Relaxed structures: CoSbS

A uniaxial stress strained CoSbS along [001]. Positive strain is tensile. Indices refer to the conventional cell of the ordered crystal (P213). The atoms and the rest of the lattice relaxed, so that the only stress is the imposed one.

CoSbS (P213), -0.5% uniaxial strain along [001], relaxed in PBE (VASP):
{"group": "P2_12_12_1", "cell": {"a": 5.815, "b": 5.848, "c": 5.848}, "sites": [["Co", "4a", 0.0197, 0.0196, 0.0196], ["S", "4a", 0.1225, 0.877, 0.3773], ["Sb", "4a", 0.128, 0.6287, 0.8714]]}

CoSbS (P213), -1% uniaxial strain along [001], relaxed in PBE (VASP):
{"group": "P2_12_12_1", "cell": {"a": 5.785, "b": 5.853, "c": 5.853}, "sites": [["Co", "4a", 0.0199, 0.0197, 0.0196], ["S", "4a", 0.1223, 0.8766, 0.3773], ["Sb", "4a", 0.1276, 0.629, 0.8712]]}

CoSbS (P213), -1.5% uniaxial strain along [001], relaxed in PBE (VASP):
{"group": "P2_12_12_1", "cell": {"a": 5.756, "b": 5.858, "c": 5.859}, "sites": [["Co", "4a", 0.02, 0.0198, 0.0196], ["S", "4a", 0.122, 0.8763, 0.3773], ["Sb", "4a", 0.1272, 0.6293, 0.8709]]}

CoSbS (P213), -1.5% uniaxial strain along [001], other dimensions held, relaxed in PBE (VASP):
{"group": "P2_12_12_1", "cell": {"a": 5.756, "b": 5.844, "c": 5.844}, "sites": [["Co", "4a", 0.0201, 0.0199, 0.0198], ["S", "4a", 0.1222, 0.8763, 0.3772], ["Sb", "4a", 0.1275, 0.6293, 0.8709]]}
